Crystal record: SrCdZn2Sn (Imm2)

This crystal was derived from SrAuZn2Sn (Imm2) by replacing Au by Cd.

How was it computed?
The geometry is from r2SCAN (500 eV cutoff) under symmetry constraints. Values from PBEsol follow a separate relaxation.

Computing times, on virtual CPUs of a shared AMD EPYC server
Method | k-points | One run
r2SCAN | 10×10×10 | 1.8 min on 1 CPU
PBEsol | 10×10×10 | 78 s on 1 CPU
r2SCAN+rVV10+SOC | 10×10×10 | 2.4 min on 2 CPUs
HSE06 | 8×8×8 | 52 s on 8 CPUs
One run is the wall time to compute the 5-atom cell from scratch, at fixed geometry with those k-points, plus any analysis of its bands, orbitals and charges, which differs between methods.

The plasma energy is the unscreened one, from the bands' slopes on the Fermi surface, which was sampled on a fine grid of its own, and not on the k-mesh. It is not the plasmon's energy, which is shifted by transitions between bands. Among metals that have been measured, Drude fits to optical data mostly come within 10% of such values for simple and noble metals. They are up to about 40% lower for transition metals and their compounds, and lower still for strongly correlated ones. The mean over directions is a root mean square. The resistivity is only the part that phonons cause in a perfect, ordered crystal, by the Boltzmann equation with harmonic phonons and no thermal expansion. In tests, half of 74 compounds measured 1.1 to 2 times r2SCAN's value, or 1.2 to 2.1 times PBEsol's, in part from their defects. A quarter measured more, carbides often several times as much, and a few about a third less than was computed. The mean over directions is the inverse of the mean conductivity, and is near a polycrystal's value.

Where are the atoms?
The crystal is orthorhombic (Imm2). Its primitive cell in extended XYZ format, in Å:
5
Lattice="-4.4338 0 0 0 4.4879 0 2.2169 -2.2439 -5.9267" pbc="T T T"
Zn 0 0 -4.55
Zn 0 2.244 -3.073
Sr -2.217 2.244 -5.842
Sn -2.217 0 -3.017
Cd -2.217 2.244 -1.246

What does the calculation predict?
Formation energy (eV/atom): r2SCAN gives −0.303, PBEsol gives −0.288
Volume per atom (Å³): r2SCAN gives 23.59, PBEsol gives 22.92
Resistivity from phonons at 300 K (mean over directions), in μΩ cm: r2SCAN gives 23.3, PBEsol gives 21.1
Drude plasma energy (mean over directions), in eV: r2SCAN gives 5.47, PBEsol gives 5.47

It has no band gap in r2SCAN. It has none in HSE06 either.

What is known of its stability?
At 0 K, r2SCAN finds no imaginary vibration in a supercell of 135 atoms.